Relaxed structures from a DFT study of As on Mg's site in MgAl2O4 (Fd-3m)

They can include metastable forms and reference structures, such as a clean host or a free molecule. Learned potentials proposed many of the starting structures, and made any amorphous part.

A periodic cell (Al24AsMg11O48, charge +3), relaxed in r2SCAN:
84
Lattice="-8.0847 -4.0424 4.0424 -4.0424 4.0424 8.0847 -4.0424 8.0847 -4.0424" pbc="T T T"
Al -4.024 5.943 -2.034
O -5.889 6.213 -1.951
O -4.101 6.227 -0.174
O -5.893 8.004 -0.166
Al -2.108 1.993 0.015
O -10.13 4.055 0.035
Al -7.986 4.064 0.007
Al -6.024 6.084 -0.029
O -3.95 1.899 0.119
O -6.134 4.181 0.088
O -7.957 5.966 0.091
Mg -7.088 1.009 1.028
As -11.114 5.058 1.012
Mg -7.072 9.094 1
O -3.954 0.109 1.909
O -10.212 1.872 1.911
O -2.119 1.893 1.901
O -7.972 4.177 1.887
O -6.131 5.972 1.872
Al -2.113 0.008 2.003
Al -4.061 2.023 2.024
Al -6.03 4.047 2.013
O -12.09 4.056 1.994
O -10.125 6.044 1.994
Al -7.984 6.058 1.992
O -5.964 2.146 2.125
O -4.137 3.93 2.107
O -8.241 7.925 2.097
O -8.166 -0.175 2.181
Mg -5.065 -0.996 3.018
Mg -9.091 3.05 3.032
Mg -5.027 7.048 3.027
O -4.152 2.133 3.927
O -5.942 3.958 3.913
O -8.25 6.133 3.872
O -10.026 7.924 3.881
O -9.941 -0.175 3.956
Al -6.06 2.057 4.029
Al -4.039 4.035 4.012
Al -8.099 8.034 4.023
O -8.06 -2.052 4.062
Al -8.07 0.1 4.052
O -7.976 1.947 4.146
Al -12.114 4.064 4.136
Al -10.13 6.058 4.14
O -6.183 0.115 4.154
O -10.235 4.177 4.152
O -12.03 5.967 4.167
O -6.177 8.124 4.16
O -7.968 9.957 4.155
Mg -11.094 1.009 5.035
Mg -7.073 5.049 5.05
Mg -11.123 9.095 5.051
O -7.968 0.115 5.939
O -6.179 1.946 5.944
O -7.962 8.124 5.945
Al -6.081 0.103 6.042
O -3.917 4.148 5.959
O -12.033 4.181 5.988
O -10.25 5.972 5.991
Al -8.093 2.057 6.061
Al -10.109 4.046 6.094
Al -12.152 6.083 6.1
Al -6.041 8.024 6.081
O -9.997 2.146 6.159
O -8.209 3.958 6.181
O -5.896 6.12 6.226
O -14.074 6.213 6.233
O -12.29 8.004 6.229
Mg -9.104 -0.998 7.057
Mg -5.055 3.028 7.068
Mg -9.094 7.048 7.095
O -8.197 2.134 7.969
O -10.015 3.929 7.986
O -12.297 6.227 8.021
Al -10.1 2.023 8.062
Al -8.11 4.037 8.084
Al -14.157 5.945 8.1
O -10.213 0.109 8.168
O -12.005 1.897 8.173
O -6.163 4.148 8.206
Al -10.12 0.008 10.008
O -10.222 1.893 10.005
Al -12.107 1.993 10.014

A periodic cell (Al24AsMg11O48, charge +1), relaxed in r2SCAN:
84
Lattice="-8.0847 -4.0424 4.0424 -4.0424 4.0424 8.0847 -4.0424 8.0847 -4.0424" pbc="T T T"
Al -4.047 6.014 -2.017
O -5.952 6.171 -1.914
O -9.97 3.902 -0.137
O -4.146 6.173 -0.114
O -5.949 7.973 -0.112
Al -2.067 2.024 -0.009
Al -8.036 4.037 -0.007
Al -6.056 6.063 -0.004
O -3.943 1.905 0.111
O -6.158 4.154 0.107
O -7.975 5.951 0.11
Mg -7.067 1.009 1.007
As -11.115 5.055 1.008
Mg -7.074 9.096 1.005
O -3.944 0.107 1.908
O -10.219 1.909 1.905
O -2.127 1.902 1.904
O -7.974 4.159 1.904
O -6.157 5.953 1.904
Al -2.068 -0.008 2.025
Al -4.048 2.021 2.022
Al -6.052 4.038 2.02
Al -8.035 6.07 2.025
O -8.194 -0.112 2.123
O -5.957 2.132 2.129
O -4.147 3.926 2.124
O -8.192 7.976 2.129
O -12.26 3.902 2.153
O -9.961 6.203 2.161
Mg -5.057 -1.011 3.027
Mg -9.094 3.034 3.029
Mg -5.045 7.067 3.03
O -8.225 -1.882 3.897
O -9.998 -0.11 3.927
O -4.152 2.127 3.93
O -5.949 3.937 3.927
O -8.193 6.17 3.931
O -9.994 7.975 3.932
Al -8.091 0.047 4.031
Al -6.06 2.03 4.034
Al -4.042 4.035 4.03
Al -8.084 8.077 4.039
O -7.973 1.925 4.149
Al -12.13 4.035 4.087
O -10.219 4.159 4.148
O -12.012 5.949 4.147
Al -10.097 6.07 4.089
O -6.172 8.177 4.15
O -6.179 0.108 4.155
O -7.969 9.993 4.153
Mg -7.073 5.045 5.05
Mg -11.119 9.097 5.049
Mg -11.115 1.009 5.055
O -7.968 0.11 5.943
O -6.174 1.924 5.948
O -12.016 4.154 5.964
O -3.925 4.153 5.951
O -10.219 5.954 5.966
O -7.973 8.177 5.951
Al -6.057 0.048 6.067
Al -8.087 2.032 6.061
Al -10.101 4.038 6.069
Al -12.127 6.063 6.067
Al -6.061 8.075 6.061
O -9.993 2.131 6.166
O -8.195 3.938 6.173
O -14.036 6.17 6.171
O -5.953 6.167 6.169
O -12.236 7.973 6.173
Mg -9.094 -1.011 7.064
Mg -5.052 3.033 7.071
Mg -9.092 7.067 7.077
O -8.193 2.129 7.97
O -9.999 3.925 7.974
O -12.236 6.174 7.977
Al -10.1 2.02 8.072
Al -8.094 4.038 8.08
Al -14.14 6.014 8.076
O -10.213 0.107 8.178
O -12.011 1.904 8.179
O -6.172 4.154 8.199
O -10.22 1.902 9.995
Al -10.1 -0.009 10.056
Al -12.132 2.023 10.055

A periodic cell (Al24AsMg11O48, charge -1), relaxed in r2SCAN:
84
Lattice="-8.0847 -4.0424 4.0424 -4.0424 4.0424 8.0847 -4.0424 8.0847 -4.0424" pbc="T T T"
Al -4.066 6.011 -2.004
O -5.992 6.142 -1.89
O -9.884 3.829 -0.251
O -4.167 6.143 -0.077
O -5.991 7.954 -0.074
Al -2.013 2.036 -0.013
Al -8.028 4.012 -0.023
Al -6.07 6.06 0.005
O -3.94 1.902 0.119
O -6.144 4.152 0.099
O -7.982 5.936 0.122
Mg -7.053 1.019 1.014
Mg -7.086 9.11 0.997
As -10.791 4.71 1.33
O -3.961 0.091 1.932
O -10.237 1.834 1.884
O -2.154 1.899 1.92
O -7.886 4.155 1.9
O -6.151 5.963 1.911
Al -2.069 -0.014 2.037
Al -4.042 2.017 2.025
Al -6.035 4.048 2.016
Al -8.043 6.082 2.035
O -8.22 -0.072 2.058
O -5.937 2.141 2.121
O -4.142 3.934 2.131
O -8.176 8.013 2.133
O -12.372 3.831 2.237
O -9.916 6.314 2.207
Mg -9.214 3.139 2.908
Mg -5.045 7.067 3.046
Mg -5.103 -1.039 3.07
O -8.32 -1.766 3.804
O -10.066 -0.071 3.903
O -4.16 2.139 3.926
O -5.938 3.942 3.923
O -8.18 6.179 3.943
O -9.99 8.013 3.945
Al -8.123 0.028 4
Al -6.088 2.045 4.025
Al -4.031 4.04 4.039
Al -8.093 8.098 4.03
O -6.188 0.157 4.141
O -8.011 1.966 4.112
Al -12.145 4.014 4.094
O -12.001 5.936 4.14
Al -10.087 6.082 4.079
O -6.193 8.176 4.117
O -10.222 4.155 4.236
O -7.97 10.009 4.151
Mg -7.089 5.025 5.035
Mg -11.125 9.11 5.036
Mg -11.11 1.02 5.069
O -7.982 0.157 5.934
O -6.175 1.957 5.948
O -3.913 4.148 5.929
O -8.005 8.176 5.929
Al -8.098 2.045 6.035
O -12.024 4.151 5.978
O -10.211 5.963 5.971
Al -6.079 8.063 6.044
Al -6.067 0.059 6.055
Al -10.107 4.048 6.087
O -14.012 6.141 6.13
Al -12.117 6.059 6.051
O -6.006 6.175 6.118
O -12.195 7.954 6.131
O -10.002 2.141 6.187
O -8.2 3.942 6.185
Mg -9.053 -1.038 7.019
Mg -5.028 3.081 7.095
Mg -9.076 7.068 7.077
O -8.197 2.139 7.963
O -9.991 3.934 7.981
O -12.198 6.142 7.955
Al -10.099 2.016 8.082
Al -8.084 4.041 8.092
Al -14.125 6.01 8.057
O -10.192 0.091 8.162
O -12.003 1.902 8.183
O -6.194 4.148 8.209
O -10.204 1.899 9.971
Al -10.084 -0.014 10.053
Al -12.137 2.035 10.111

A periodic cell (Al24AsMg11O48, atomic moments summing to 0.6 μB), relaxed in r2SCAN:
84
Lattice="-8.0847 -4.0424 4.0424 -4.0424 4.0424 8.0847 -4.0424 8.0847 -4.0424" pbc="T T T"
Al -4.066 6.012 -2.009
O -5.981 6.15 -1.899
O -9.933 3.872 -0.235
O -4.161 6.159 -0.098
O -5.98 7.96 -0.09
Al -2.009 2.017 0
Al -8.035 4.026 -0.028
Al -6.07 6.061 0
O -3.933 1.906 0.111
O -6.158 4.152 0.102
O -7.986 5.945 0.114
Mg -7.065 1.009 1.01
Mg -7.089 9.111 0.992
As -10.848 4.781 1.275
O -3.968 0.101 1.917
O -10.228 1.887 1.894
O -2.15 1.899 1.918
O -7.952 4.163 1.896
O -6.16 5.959 1.908
Al -2.089 -0.012 2.029
Al -4.051 2.024 2.016
Al -6.055 4.044 2.016
Al -8.039 6.088 2.03
O -8.198 -0.098 2.107
O -5.956 2.141 2.119
O -4.154 3.935 2.122
O -8.177 8.003 2.137
O -12.357 3.871 2.189
O -9.943 6.296 2.18
Mg -5.088 -1.025 3.047
Mg -9.13 3.061 2.993
Mg -5.044 7.066 3.04
O -8.237 -1.86 3.885
O -10.016 -0.099 3.924
O -4.164 2.14 3.92
O -5.954 3.944 3.919
O -8.185 6.18 3.938
O -9.986 8.002 3.946
Al -8.09 0.002 4.032
Al -6.078 2.04 4.027
Al -4.044 4.044 4.028
Al -8.083 8.092 4.04
O -7.99 1.933 4.132
Al -12.151 4.026 4.087
O -12.008 5.945 4.137
Al -10.092 6.088 4.084
O -6.177 8.18 4.142
O -6.173 0.14 4.153
O -10.227 4.163 4.17
O -7.968 10.006 4.155
Mg -7.074 5.045 5.048
Mg -11.131 9.111 5.034
Mg -11.112 1.009 5.057
O -7.97 0.14 5.949
O -6.174 1.953 5.948
O -3.919 4.142 5.93
O -7.98 8.18 5.946
Al -8.095 2.04 6.044
O -12.02 4.152 5.964
O -10.215 5.959 5.963
Al -6.058 0.073 6.065
Al -10.106 4.044 6.068
Al -12.123 6.061 6.053
O -14.022 6.15 6.142
O -12.213 7.96 6.142
Al -6.059 8.069 6.064
O -10.004 2.141 6.166
O -8.203 3.944 6.168
O -5.966 6.168 6.156
Mg -9.075 -1.025 7.034
Mg -5.039 3.062 7.083
Mg -9.083 7.066 7.079
O -8.202 2.14 7.958
O -10 3.935 7.968
O -12.22 6.159 7.961
Al -10.107 2.024 8.071
Al -8.094 4.044 8.079
Al -14.132 6.012 8.057
O -10.206 0.101 8.155
O -12.011 1.906 8.189
O -6.193 4.142 8.204
Al -10.093 -0.012 10.034
O -10.204 1.899 9.972
Al -12.122 2.017 10.113

A periodic cell (Al24AsMg11O48, charge +2, atomic moments summing to 0.9 μB), relaxed in r2SCAN:
84
Lattice="-8.0847 -4.0424 4.0424 -4.0424 4.0424 8.0847 -4.0424 8.0847 -4.0424" pbc="T T T"
Al -4.028 5.989 -2.026
O -5.917 6.192 -1.929
O -10.043 3.967 -0.07
O -4.122 6.204 -0.143
O -5.919 7.991 -0.139
Al -2.082 2.007 0.007
Al -8.015 4.056 0.003
Al -6.039 6.075 -0.014
O -3.944 1.904 0.117
O -6.147 4.171 0.099
O -7.967 5.963 0.102
Mg -7.079 1.011 1.018
As -11.103 5.062 1.019
Mg -7.068 9.098 1.003
O -3.946 0.111 1.909
O -10.208 1.896 1.914
O -2.121 1.9 1.903
O -7.973 4.173 1.897
O -6.143 5.965 1.89
Al -2.083 0.003 2.012
Al -4.053 2.024 2.025
Al -6.04 4.045 2.017
Al -8.01 6.069 2.011
O -5.96 2.141 2.127
O -4.141 3.93 2.116
O -12.192 3.966 2.08
O -10.017 6.159 2.105
O -8.208 7.957 2.118
O -8.176 -0.144 2.159
Mg -5.059 -1 3.022
Mg -9.088 3.047 3.034
Mg -5.033 7.061 3.03
O -9.962 -0.145 3.945
O -4.151 2.132 3.93
O -5.944 3.949 3.92
O -8.215 6.156 3.906
O -10.004 7.957 3.914
O -8.146 -1.962 3.974
Al -8.074 0.071 4.047
Al -6.058 2.044 4.033
Al -4.038 4.038 4.022
Al -8.086 8.061 4.037
O -7.971 1.936 4.149
Al -12.119 4.055 4.106
O -10.225 4.173 4.149
Al -10.111 6.07 4.111
O -6.176 0.113 4.158
O -12.02 5.963 4.155
O -6.169 8.155 4.159
O -7.966 9.977 4.156
Mg -11.103 1.011 5.043
Mg -7.068 5.051 5.053
Mg -11.119 9.098 5.054
O -7.963 0.114 5.945
O -6.174 1.938 5.948
O -12.022 4.17 5.975
O -3.921 4.151 5.953
O -10.232 5.966 5.979
O -7.962 8.155 5.954
Al -6.063 0.076 6.059
Al -8.088 2.045 6.063
Al -10.104 4.045 6.081
Al -12.136 6.075 6.082
Al -6.048 8.055 6.074
O -9.994 2.141 6.161
O -8.201 3.95 6.177
O -5.919 6.146 6.202
O -14.051 6.193 6.205
O -12.261 7.991 6.203
Mg -9.099 -1 7.062
Mg -5.049 3.031 7.072
Mg -9.092 7.061 7.089
O -8.191 2.132 7.971
O -10.006 3.931 7.98
O -12.265 6.205 8
Al -10.097 2.024 8.068
Al -8.1 4.038 8.083
Al -14.148 5.989 8.094
O -10.212 0.111 8.175
O -12.005 1.904 8.178
O -6.168 4.151 8.2
Al -10.11 0.003 10.038
O -10.217 1.9 10
Al -12.114 2.007 10.04

A periodic cell (Al52AsMg25O104, charge +3), relaxed in r2SCAN:
182
Lattice="12.1271 4.0424 0 4.0424 0 12.1271 0 -12.1271 4.0424" pbc="T T T"
Mg 9.121 1.013 1.006
O 10.027 -2.173 1.935
O 1.904 -2.135 1.897
O 4.157 0.107 1.904
O 12.244 0.073 1.903
Al 2.036 -4.08 2.027
Al 8.108 -2.041 2.037
Al 6.116 -0.022 2.03
Al 12.143 1.915 2.004
O 3.928 -4.159 2.13
O 6.191 -1.918 2.13
O 8.015 -0.119 2.131
O 10.28 2.19 2.094
Mg 7.044 -5.053 3.031
Mg 3.042 -1.028 3.044
Mg 11.112 -1.017 3.034
O 6.157 -8.208 3.939
O 3.925 -5.956 3.939
O 2.127 -4.14 3.927
O 7.997 -1.915 3.938
O 6.194 -0.106 3.924
O 12.057 2.19 3.871
Al 8.052 -8.091 4.034
Al 2.033 -6.034 4.043
O 10.279 -4.216 3.974
Al 4.051 -4.039 4.045
Al 6.077 -2.026 4.047
Al 8.111 0.002 4.036
Al 10.125 2.032 4.032
Al 10.005 -6.078 4.062
O 12.152 -6.089 4.065
Al 12.142 -3.946 4.064
O 4.16 -2.129 4.149
O 1.898 0.116 4.15
O 10.031 0.138 4.137
O 8.233 1.928 4.125
O 4.152 -10.236 4.162
O 1.903 -7.983 4.169
O 10.002 -7.965 4.164
O 8.163 -6.175 4.161
O 5.954 -3.931 4.157
O 12.242 -2.106 4.166
Mg 5.047 1 5.031
As 1.012 -11.122 5.053
Mg 5.037 -7.083 5.057
Mg 9.104 -3.047 5.059
Mg 13.137 1.024 5.051
O 8.218 0.127 5.934
O 10.023 1.937 5.93
O 5.987 -10.231 5.95
O 1.999 -10.134 6.043
O 12.149 -8.066 6.042
O 8.167 -7.969 5.952
O 9.998 -6.178 5.953
O 1.906 -6.145 5.959
O 4.15 -3.927 5.952
O 12.241 -3.937 5.955
O 5.957 -2.127 5.951
Al 4.144 -10.13 6.051
O 3.871 -8.263 6.137
Al 10.008 -8.07 6.052
Al 2.005 -7.987 6.056
Al 8.045 -6.049 6.082
Al 6.055 -4.035 6.068
Al 4.048 -2.027 6.058
Al 12.112 -1.985 6.085
Al 10.115 0.016 6.064
Al 14.151 4.028 6.1
O 6.153 -5.955 6.177
O 7.973 -4.152 6.185
O 2.129 -1.906 6.178
O 10.213 -1.906 6.175
O 3.925 -0.109 6.161
O 12.017 -0.092 6.179
Mg 7.096 -1.008 7.036
Mg 7.077 -9.101 7.081
Mg 3.036 -5.026 7.081
Mg 11.09 -5.029 7.104
O 3.87 -10.04 7.913
O 2.091 -8.261 7.918
O 10.276 -8.159 7.915
O 7.967 -5.959 7.981
O 6.162 -4.154 7.984
O 3.937 -1.909 7.975
O 12.01 -1.912 7.982
O 10.209 -0.102 7.98
Al 4.028 -8.102 8.068
Al 6.045 -6.07 8.079
Al 8.066 -4.035 8.102
Al 10.092 -2.006 8.099
Al 4.041 -0.017 8.055
Al 12.127 0.006 8.099
Al 14.149 2.009 8.096
Al 2.003 -10.124 8.187
Al 12.138 -8.072 8.189
O 5.923 -7.998 8.164
O 4.123 -6.205 8.171
O 12.238 -6.181 8.198
O 9.976 -3.915 8.218
O 8.172 -2.109 8.221
O 5.96 0.109 8.157
O 14.038 0.106 8.203
O 12.242 1.911 8.207
Mg 9.106 -7.074 9.09
Mg 5.051 -3.027 9.106
Mg 13.135 -3.043 9.087
Mg 9.087 1.011 9.106
O 4.131 -8.009 9.96
O 12.235 -7.973 10.031
O 5.933 -6.201 9.976
O 14.028 -6.182 10.027
O 8.169 -3.913 10.023
O 9.973 -2.111 10.025
Al 6.057 0.01 10.001
O 4.169 0.113 10
O 12.243 0.102 10.007
O 14.045 1.9 10.005
Al 8.101 -10.097 10.086
Al 6.058 -8.099 10.083
Al 4.03 -6.09 10.093
Al 12.108 -6.052 10.149
Al 10.096 -4.032 10.128
Al 8.075 -2.014 10.119
Al 14.148 -0.017 10.108
Al 12.136 2.013 10.106
O 6.178 -10.003 10.179
O 7.975 -8.196 10.197
O 10.212 -5.949 10.222
O 3.937 -4.173 10.215
O 12.019 -4.153 10.228
O 14.256 -1.937 10.219
O 10.219 2.123 10.224
O 6.139 -1.855 10.275
O 7.919 -0.079 10.278
Mg 3.033 -9.095 11.117
Mg 7.068 -5.098 11.098
Mg 11.158 -1.036 11.126
Mg 15.15 3.017 11.106
Mg 11.113 -9.103 11.15
O 7.978 -10.003 12.003
O 6.166 -8.21 12
O 14.267 -8.195 12.036
O 3.936 -5.997 12.015
O 12.015 -5.957 12.041
O 10.213 -4.15 12.032
O 14.269 -0.134 12.028
O 12.034 2.136 12.024
Al 6.082 -10.103 12.079
Al 8.086 -8.087 12.117
Al 10.095 -6.066 12.139
Al 4.036 -4.098 12.111
Al 12.13 -4.056 12.149
Al 6.052 -2.133 12.136
Al 14.158 -2.051 12.135
O 7.916 -1.858 12.055
Al 8.193 0.003 12.143
Al 10.139 2.019 12.116
O 4.163 -10.226 12.208
O 9.991 -7.977 12.24
O 8.187 -6.183 12.237
O 5.952 -3.977 12.235
O 4.163 -2.141 12.241
O 6.042 0.017 12.15
O 10.037 0.101 12.242
O 14.058 -3.969 12.271
O 12.26 -2.158 12.262
Mg 5.06 -7.103 13.146
Mg 9.088 -3.027 13.144
Mg 13.144 -7.077 13.158
O 5.953 -10.229 14.037
O 8.189 -7.984 14.033
O 9.987 -6.183 14.044
Al 4.064 -10.126 14.05
Al 10.099 -8.089 14.143
Al 8.087 -6.075 14.147
O 12.265 -3.963 14.071
Al 14.162 -4.066 14.166
O 3.973 -8.263 14.325
O 12.016 -8.195 14.27
O 6.169 -5.973 14.269
O 14.323 -5.996 14.324
Mg 7.088 -9.088 15.151

A periodic cell (Al52AsMg25O104, charge +1), relaxed in r2SCAN:
182
Lattice="12.1271 4.0424 0 4.0424 0 12.1271 0 -12.1271 4.0424" pbc="T T T"
Mg 9.092 1.006 1.008
O 1.907 -2.129 1.906
O 9.995 -2.133 1.911
O 4.149 0.115 1.906
O 12.238 0.095 1.909
Al 2.027 -4.053 2.025
Al 8.084 -2.022 2.02
Al 6.074 -0.006 2.026
Al 12.12 1.97 2.028
O 3.932 -4.151 2.131
O 6.172 -1.911 2.131
O 7.978 -0.111 2.133
O 10.214 2.129 2.131
Mg 7.065 -5.048 3.027
Mg 3.037 -1.016 3.038
Mg 11.107 -1.011 3.032
O 6.169 -8.196 3.933
O 3.931 -5.954 3.933
O 11.985 -5.924 3.901
O 2.13 -4.149 3.932
O 10.212 -4.149 3.931
O 7.975 -1.91 3.931
O 6.174 -0.109 3.931
O 12.017 2.129 3.934
Al 8.074 -8.088 4.036
Al 2.027 -6.054 4.039
Al 10.055 -6.055 4.033
Al 4.044 -4.043 4.044
Al 12.118 -3.993 4.034
Al 6.065 -2.022 4.044
Al 8.085 0 4.044
Al 10.101 2.016 4.049
O 4.149 -10.221 4.158
O 1.906 -7.978 4.159
O 9.998 -7.969 4.157
O 8.179 -6.173 4.153
O 5.953 -3.931 4.153
O 4.154 -2.132 4.154
O 12.238 -2.117 4.154
O 1.906 0.115 4.151
O 9.997 0.111 4.153
O 8.196 1.913 4.152
As 1.01 -11.115 5.053
Mg 5.057 -7.068 5.052
Mg 9.09 -3.027 5.054
Mg 5.059 1.008 5.057
Mg 13.139 1.007 5.058
O 9.999 -6.179 5.948
O 12.241 -3.936 5.949
O 5.968 -10.218 5.952
O 8.18 -7.973 5.952
O 1.911 -6.158 5.954
O 4.152 -3.93 5.954
O 5.954 -2.131 5.953
O 8.195 0.111 5.952
O 9.997 1.913 5.955
Al 4.092 -10.098 6.073
Al 10.056 -8.092 6.071
Al 2.029 -8.034 6.073
Al 8.074 -6.057 6.068
Al 6.063 -4.04 6.063
Al 4.043 -2.022 6.065
Al 12.122 -2.011 6.07
Al 2.025 -0.006 6.074
Al 10.105 0.002 6.065
Al 8.086 2.021 6.063
O 2.163 -9.967 6.206
O 3.935 -8.191 6.175
O 11.991 -8.224 6.2
O 6.172 -5.951 6.175
O 7.976 -4.152 6.174
O 2.13 -1.91 6.173
O 10.216 -1.911 6.173
O 3.932 -0.109 6.17
O 12.016 -0.108 6.176
Mg 7.074 -9.095 7.083
Mg 3.036 -5.043 7.078
Mg 11.11 -5.047 7.08
Mg 7.079 -1.014 7.066
O 3.937 -9.995 7.979
O 2.131 -8.191 7.978
O 10.214 -8.195 7.976
O 7.976 -5.954 7.974
O 6.174 -4.153 7.974
O 3.933 -1.911 7.976
O 12.016 -1.912 7.974
O 10.216 -0.11 7.973
Al 2.03 -10.097 8.135
Al 4.049 -8.078 8.09
Al 12.119 -8.093 8.135
Al 6.063 -6.062 8.086
Al 8.083 -4.041 8.085
Al 10.105 -2.019 8.085
Al 4.038 -0.006 8.075
Al 12.127 0.002 8.086
Al 14.147 2.02 8.085
O 5.954 -7.974 8.195
O 4.151 -6.171 8.194
O 12.242 -6.178 8.192
O 9.994 -3.93 8.196
O 8.194 -2.129 8.195
O 5.953 0.111 8.18
O 14.039 0.112 8.195
O 12.237 1.912 8.197
Mg 9.091 -7.072 9.1
Mg 5.052 -3.036 9.091
Mg 13.135 -3.026 9.099
Mg 9.099 1.012 9.091
O 4.151 -7.974 9.995
O 12.237 -7.974 10.011
O 5.954 -6.174 9.995
O 14.036 -6.175 10.01
O 8.193 -3.932 9.996
O 9.996 -2.13 9.997
O 4.158 0.114 9.998
O 12.238 0.11 9.995
O 14.037 1.911 9.995
Al 6.064 -8.082 10.105
Al 4.043 -6.063 10.104
Al 12.12 -6.058 10.116
Al 10.104 -4.041 10.107
Al 8.09 -2.026 10.101
Al 6.072 -0.008 10.056
Al 14.147 0 10.104
Al 12.126 2.021 10.104
O 6.176 -9.993 10.213
O 7.974 -8.195 10.217
O 10.215 -5.953 10.214
O 3.933 -4.152 10.216
O 12.018 -4.152 10.214
O 6.173 -1.913 10.214
O 14.259 -1.91 10.216
O 7.977 -0.109 10.215
O 10.214 2.13 10.215
Mg 3.031 -9.086 11.117
Mg 11.112 -9.099 11.126
Mg 7.079 -5.061 11.112
Mg 11.125 -1.015 11.112
Mg 15.153 3.027 11.111
O 7.974 -9.996 12.017
O 6.172 -8.196 12.017
O 14.258 -8.194 12.021
O 3.93 -5.956 12.014
O 12.014 -5.951 12.018
O 10.216 -4.153 12.016
O 7.977 -1.913 12.017
O 6.199 -0.139 11.991
O 14.259 -0.11 12.017
O 12.021 2.132 12.017
Al 6.069 -10.101 12.117
Al 8.086 -8.083 12.126
Al 10.103 -6.064 12.128
Al 4.038 -4.053 12.121
Al 12.125 -4.04 12.127
Al 6.072 -2.072 12.119
Al 14.146 -2.021 12.126
Al 8.135 -0.009 12.12
Al 10.116 2.026 12.12
O 4.154 -10.217 12.223
O 9.995 -7.975 12.238
O 8.194 -6.174 12.237
O 5.954 -3.948 12.238
O 14.038 -3.932 12.237
O 4.157 -2.129 12.242
O 12.237 -2.131 12.237
O 10.012 0.111 12.237
Mg 5.055 -7.07 13.132
Mg 13.131 -7.075 13.134
Mg 9.1 -3.036 13.139
O 5.948 -10.221 14.042
O 8.195 -7.974 14.037
O 9.994 -6.174 14.038
O 12.235 -3.933 14.039
Al 4.034 -10.098 14.098
Al 10.105 -8.084 14.146
Al 8.086 -6.063 14.147
Al 14.141 -4.037 14.142
O 3.932 -8.191 14.255
O 12.017 -8.194 14.259
O 6.173 -5.957 14.26
O 14.254 -5.952 14.254
Mg 7.079 -9.09 15.154
